Relaxed structures: Sn2SSe

A uniaxial stress strained Sn2SSe along [001]. Positive strain is tensile. Indices refer to the conventional cell of the ordered crystal (Pmn21). The atoms and the rest of the lattice relaxed, so that the only stress is the imposed one.

Sn2SSe (Pmn21), -1% uniaxial strain along [001], relaxed in rev-vdW-DF2 (VASP):
{"group": "Pmn2_1", "cell": {"a": 4.13, "b": 11.542, "c": 4.352}, "sites": [["S", "2a", 0, 0.8998, 0.4865], ["Se", "2a", 0, 0.3937, 0.0303], ["Sn", "2a", 0, 0.125, 0.3882], ["Sn", "2a", 0, 0.6337, 0.095]]}

Sn2SSe (Pmn21), -0.5% uniaxial strain along [001], relaxed in rev-vdW-DF2 (VASP):
{"group": "Pmn2_1", "cell": {"a": 4.121, "b": 11.532, "c": 4.374}, "sites": [["S", "2a", 0, 0.8999, 0.4864], ["Se", "2a", 0, 0.3936, 0.0304], ["Sn", "2a", 0, 0.1252, 0.3859], ["Sn", "2a", 0, 0.6339, 0.0974]]}

Sn2SSe (Pmn21), +0.5% uniaxial strain along [001], relaxed in rev-vdW-DF2 (VASP):
{"group": "Pmn2_1", "cell": {"a": 4.104, "b": 11.511, "c": 4.418}, "sites": [["S", "2a", 0, 0.8999, 0.4861], ["Se", "2a", 0, 0.3936, 0.0304], ["Sn", "2a", 0, 0.1256, 0.3814], ["Sn", "2a", 0, 0.6342, 0.1021]]}

Sn2SSe (Pmn21), +1% uniaxial strain along [001], relaxed in rev-vdW-DF2 (VASP):
{"group": "Pmn2_1", "cell": {"a": 4.097, "b": 11.501, "c": 4.44}, "sites": [["S", "2a", 0, 0.8999, 0.4858], ["Se", "2a", 0, 0.3935, 0.0306], ["Sn", "2a", 0, 0.1257, 0.379], ["Sn", "2a", 0, 0.6344, 0.1046]]}

Sn2SSe (Pmn21), +1% uniaxial strain along [001], other dimensions held, relaxed in rev-vdW-DF2 (VASP):
{"group": "Pmn2_1", "cell": {"a": 4.113, "b": 11.522, "c": 4.44}, "sites": [["S", "2a", 0, 0.9, 0.4863], ["Se", "2a", 0, 0.3936, 0.0302], ["Sn", "2a", 0, 0.1254, 0.3787], ["Sn", "2a", 0, 0.634, 0.1048]]}
